Relaxed structures: GeSe2

Biaxial strain was applied to GeSe2 in the (110) plane. Positive strain is tensile. The atoms and the rest of the lattice relaxed, so that the only stress is the imposed one.

GeSe2 (I-42d), relaxed in HSE06 (our DFT code):
{"group": "I-42d", "cell": {"a": 6.011, "c": 9.521}, "sites": [["Ge", "4a", 0, 0, 0], ["Se", "8d", 0.2316, 0.25, 0.125]]}

GeSe2 (I-42d), -0.5% biaxial strain in the (110) plane, relaxed in HSE06 (our DFT code):
{"group": "Fdd2", "cell": {"a": 8.459, "b": 8.544, "c": 9.47}, "sites": [["Ge", "8a", 0, 0, 0.2504], ["Se", "16b", 0.0082, 0.2403, 0.3748]]}

GeSe2 (I-42d), -0.5% biaxial strain in the (110) plane, relaxed in PBEsol (our DFT code):
{"group": "Fdd2", "cell": {"a": 8.148, "b": 8.234, "c": 9.557}, "sites": [["Ge", "8a", 0, 0, 0.2505], ["Se", "16b", 0.0013, 0.2503, 0.8748]]}

GeSe2 (I-42d), -0.5% biaxial strain in the (110) plane, relaxed in r2SCAN (our DFT code):
{"group": "Fdd2", "cell": {"a": 8.383, "b": 8.469, "c": 9.486}, "sites": [["Ge", "8a", 0, 0, 0.2496], ["Se", "16b", 0.0058, 0.2572, 0.6252]]}

GeSe2 (I-42d), -0.5% biaxial strain in the (110) plane, relaxed in LDA (CP2K) (doubtful: it relaxed to a cell whose proportions differ from the given one's by over 8%):
{"group": "Fdd2", "cell": {"a": 7.817, "b": 7.9, "c": 9.757}, "sites": [["Ge", "8a", 0, 0, 0.2496], ["Se", "16b", 0.0071, 0.2555, 0.1252]]}

GeSe2 (I-42d), -1% biaxial strain in the (110) plane, relaxed in HSE06 (our DFT code):
{"group": "Fdd2", "cell": {"a": 8.417, "b": 8.585, "c": 9.422}, "sites": [["Ge", "8a", 0, 0, 0.2508], ["Se", "16b", 0.0072, 0.2399, 0.3746]]}

GeSe2 (I-42d), -1% biaxial strain in the (110) plane, relaxed in PBEsol (our DFT code):
{"group": "Fdd2", "cell": {"a": 8.107, "b": 8.282, "c": 9.509}, "sites": [["Ge", "8a", 0, 0, 0.2491], ["Se", "16b", 0.0023, 0.2491, 0.1255]]}

GeSe2 (I-42d), -1% biaxial strain in the (110) plane, relaxed in r2SCAN (our DFT code):
{"group": "Fdd2", "cell": {"a": 8.341, "b": 8.513, "c": 9.438}, "sites": [["Ge", "8a", 0, 0, 0.2509], ["Se", "16b", 0.0048, 0.2423, 0.3746]]}

GeSe2 (I-42d), -1% biaxial strain in the (110) plane, relaxed in LDA (CP2K) (doubtful: it relaxed to a cell whose proportions differ from the given one's by over 8%):
{"group": "Fdd2", "cell": {"a": 7.778, "b": 7.945, "c": 9.708}, "sites": [["Ge", "8a", 0, 0, 0.2508], ["Se", "16b", 0.0081, 0.2451, 0.8746]]}

GeSe2 (I-42d), -1.5% biaxial strain in the (110) plane, relaxed in HSE06 (our DFT code):
{"group": "Fdd2", "cell": {"a": 8.374, "b": 8.628, "c": 9.375}, "sites": [["Ge", "8a", 0, 0, 0.2512], ["Se", "16b", 0.0062, 0.2394, 0.3744]]}

GeSe2 (I-42d), -1.5% biaxial strain in the (110) plane, relaxed in PBEsol (our DFT code):
{"group": "Fdd2", "cell": {"a": 8.066, "b": 8.33, "c": 9.461}, "sites": [["Ge", "8a", 0, 0, 0.2515], ["Se", "16b", 0.0033, 0.2516, 0.8743]]}

GeSe2 (I-42d), -1.5% biaxial strain in the (110) plane, relaxed in LDA (CP2K) (doubtful: it relaxed to a cell whose proportions differ from the given one's by over 8%):
{"group": "Fdd2", "cell": {"a": 7.739, "b": 7.993, "c": 9.659}, "sites": [["Ge", "8a", 0, 0, 0.2513], ["Se", "16b", 0.0091, 0.2458, 0.8743]]}

GeSe2 (I-42d), -1.5% biaxial strain in the (110) plane, other dimensions held, relaxed in HSE06 (our DFT code):
{"group": "Fdd2", "cell": {"a": 8.374, "b": 8.502, "c": 9.375}, "sites": [["Ge", "8a", 0, 0, 0.2506], ["Se", "16b", 0.0058, 0.242, 0.3747]]}

GeSe2 (I-42d), -1.5% biaxial strain in the (110) plane, other dimensions held, relaxed in PBEsol (our DFT code):
{"group": "Fdd2", "cell": {"a": 8.066, "b": 8.189, "c": 9.461}, "sites": [["Ge", "8a", 0, 0, 0.2507], ["Se", "16b", 0.0038, 0.2484, 0.8746]]}

GeSe2 (I-42d), -1.5% biaxial strain in the (110) plane, other dimensions held, relaxed in r2SCAN (our DFT code):
{"group": "Fdd2", "cell": {"a": 8.299, "b": 8.425, "c": 9.391}, "sites": [["Ge", "8a", 0, 0, 0.2493], ["Se", "16b", 0.0034, 0.2555, 0.6253]]}

GeSe2 (I-42d), -1.5% biaxial strain in the (110) plane, other dimensions held, relaxed in LDA (CP2K) (doubtful: it relaxed to a cell whose proportions differ from the given one's by over 8%):
{"group": "Fdd2", "cell": {"a": 7.739, "b": 7.857, "c": 9.659}, "sites": [["Ge", "8a", 0, 0, 0.2506], ["Se", "16b", 0.0096, 0.2427, 0.8747]]}
